Relaxed structures: Mn2SeTe

Biaxial strain was applied to Mn2SeTe in the (001) plane. Positive strain is tensile. Indices refer to the conventional cell of the ordered crystal (Pmmn). On the cubic axes of the simpler crystal in which Se and Te aren't told apart, (001) is of the type {110}. The atoms and the rest of the lattice relaxed, so that the only stress is the imposed one.

Mn2SeTe (Pmmn), spin-polarized, not the ground state, relaxed in PBEsol (GPAW):
{"group": "Pmmn", "origin": 2, "cell": {"a": 3.806, "b": 5.431, "c": 7.623}, "sites": [["Mn", "2a", 0.25, 0.25, 0.3423], ["Mn", "2a", 0.25, 0.25, 0.8868], ["Se", "2b", 0.25, 0.75, 0.8845], ["Te", "2b", 0.25, 0.75, 0.382]]}

Mn2SeTe (Pmmn), +1% biaxial strain in the (001) plane, spin-polarized, not the ground state, relaxed in r2SCAN (VASP):
{"group": "Pmmn", "origin": 2, "cell": {"a": 4.034, "b": 5.764, "c": 7.982}, "sites": [["Mn", "2a", 0.25, 0.25, 0.3551], ["Mn", "2a", 0.25, 0.25, 0.8905], ["Se", "2b", 0.25, 0.75, 0.8809], ["Te", "2b", 0.25, 0.75, 0.3725]]}

Mn2SeTe (Pmmn), +1% biaxial strain in the (001) plane, spin-polarized, not the ground state, relaxed in PBEsol (GPAW):
{"group": "Pmmn", "origin": 2, "cell": {"a": 3.844, "b": 5.486, "c": 7.568}, "sites": [["Mn", "2a", 0.25, 0.25, 0.3438], ["Mn", "2a", 0.25, 0.25, 0.8883], ["Se", "2b", 0.25, 0.75, 0.8836], ["Te", "2b", 0.25, 0.75, 0.3804]]}

Mn2SeTe (Pmmn), +2% biaxial strain in the (001) plane, spin-polarized, not the ground state, relaxed in r2SCAN (VASP):
{"group": "Pmmn", "origin": 2, "cell": {"a": 4.073, "b": 5.821, "c": 7.931}, "sites": [["Mn", "2a", 0.25, 0.25, 0.3556], ["Mn", "2a", 0.25, 0.25, 0.8908], ["Se", "2b", 0.25, 0.75, 0.8806], ["Te", "2b", 0.25, 0.75, 0.3722]]}

Mn2SeTe (Pmmn), +2% biaxial strain in the (001) plane, spin-polarized, not the ground state, relaxed in PBEsol (GPAW):
{"group": "Pmmn", "origin": 2, "cell": {"a": 3.882, "b": 5.54, "c": 7.519}, "sites": [["Mn", "2a", 0.25, 0.25, 0.3452], ["Mn", "2a", 0.25, 0.25, 0.8896], ["Se", "2b", 0.25, 0.75, 0.8827], ["Te", "2b", 0.25, 0.75, 0.3789]]}

Mn2SeTe (Pmmn), +3% biaxial strain in the (001) plane, spin-polarized, not the ground state, relaxed in r2SCAN (VASP):
{"group": "Pmmn", "origin": 2, "cell": {"a": 4.113, "b": 5.878, "c": 7.879}, "sites": [["Mn", "2a", 0.25, 0.25, 0.3555], ["Mn", "2a", 0.25, 0.25, 0.8898], ["Se", "2b", 0.25, 0.75, 0.8807], ["Te", "2b", 0.25, 0.75, 0.3726]]}

Mn2SeTe (Pmmn), +3% biaxial strain in the (001) plane, spin-polarized, not the ground state, relaxed in PBEsol (GPAW):
{"group": "Pmmn", "origin": 2, "cell": {"a": 3.92, "b": 5.594, "c": 7.471}, "sites": [["Mn", "2a", 0.25, 0.25, 0.3466], ["Mn", "2a", 0.25, 0.25, 0.8908], ["Se", "2b", 0.25, 0.75, 0.8819], ["Te", "2b", 0.25, 0.75, 0.3777]]}

Mn2SeTe (Pmmn), +3% biaxial strain in the (001) plane, other dimensions held, spin-polarized, not the ground state, relaxed in r2SCAN (VASP):
{"group": "Pmmn", "origin": 2, "cell": {"a": 4.113, "b": 5.878, "c": 8.036}, "sites": [["Mn", "2a", 0.25, 0.25, 0.3549], ["Mn", "2a", 0.25, 0.25, 0.8901], ["Se", "2b", 0.25, 0.75, 0.8811], ["Te", "2b", 0.25, 0.75, 0.3719]]}

Mn2SeTe (Pmmn), +3% biaxial strain in the (001) plane, other dimensions held, spin-polarized, not the ground state, relaxed in PBEsol (GPAW):
{"group": "Pmmn", "origin": 2, "cell": {"a": 3.92, "b": 5.594, "c": 7.623}, "sites": [["Mn", "2a", 0.25, 0.25, 0.3468], ["Mn", "2a", 0.25, 0.25, 0.8899], ["Se", "2b", 0.25, 0.75, 0.8823], ["Te", "2b", 0.25, 0.75, 0.3775]]}
